Crystal record: In2GaAlSb4 (R3m)

The starting structure is that of InSb (F-43m), with 1/4 of the In replaced by Al and 1/4 of the In replaced by Ga in one ordered arrangement.

Method
PBEsol: plane-wave DFT (VASP), gave the structure
PBE0: hybrid DFT (VASP), at the PBEsol geometry
PET-OMat-S: machine-learned potential, relaxed for itself
LAK: meta-GGA DFT (VASP), at the PBEsol geometry

Computing times, on virtual CPUs of a shared server
Method | k-points | One run
PBEsol (VASP) | 6×6×6 | 2.8 min on 1 CPU
LAK (VASP) | 6×6×6 | 9.1 min on 2 CPUs
PBE0 (VASP) | 3×3×3 | 5.5 min on 4 CPUs
PET-OMat-S | n/a | under 1 s on 1 CPU
One run is the wall time to compute the 8-atom cell from scratch, at fixed geometry with those k-points, plus any analysis of its bands, orbitals and charges, which differs between methods.

Structure
The crystal is trigonal (R3m). Its primitive cell in extended XYZ format, in Å:
8
Lattice="2.2398 -3.8795 0 -2.2398 -3.8795 0 2.2398 -1.2932 -14.6183" pbc="T T T"
Al 0 -5.173 -3.643
Ga 2.24 -3.88 -10.955
In 2.24 -3.88 -0.004
In 2.24 -6.466 -7.332
Sb 2.24 -3.88 -2.826
Sb 0 -5.173 -6.307
Sb 2.24 -6.466 -10.148
Sb 2.24 -3.88 -13.603

Al has 4 Sb at 2.66 to 2.71 Å; In has 4 Sb at 2.78 to 2.82 Å; Ga has 4 Sb at 2.65 to 2.71 Å.

Properties
Property | Method and value
Band gap (eV) | PBEsol gives 0.00, PBE0 gives 1.02, LAK gives 0.28
Formation energy (eV/atom) | PBEsol gives −0.073, PET-OMat-S gives −0.109
Volume per atom (Å³) | PBEsol gives 31.76, PET-OMat-S gives 33.28
Bulk modulus (GPa) | PET-OMat-S gives 42

It has no band gap in PBEsol.

Stability
At 0 K, PET-OMat-S finds no imaginary vibration in a supercell of 32 atoms.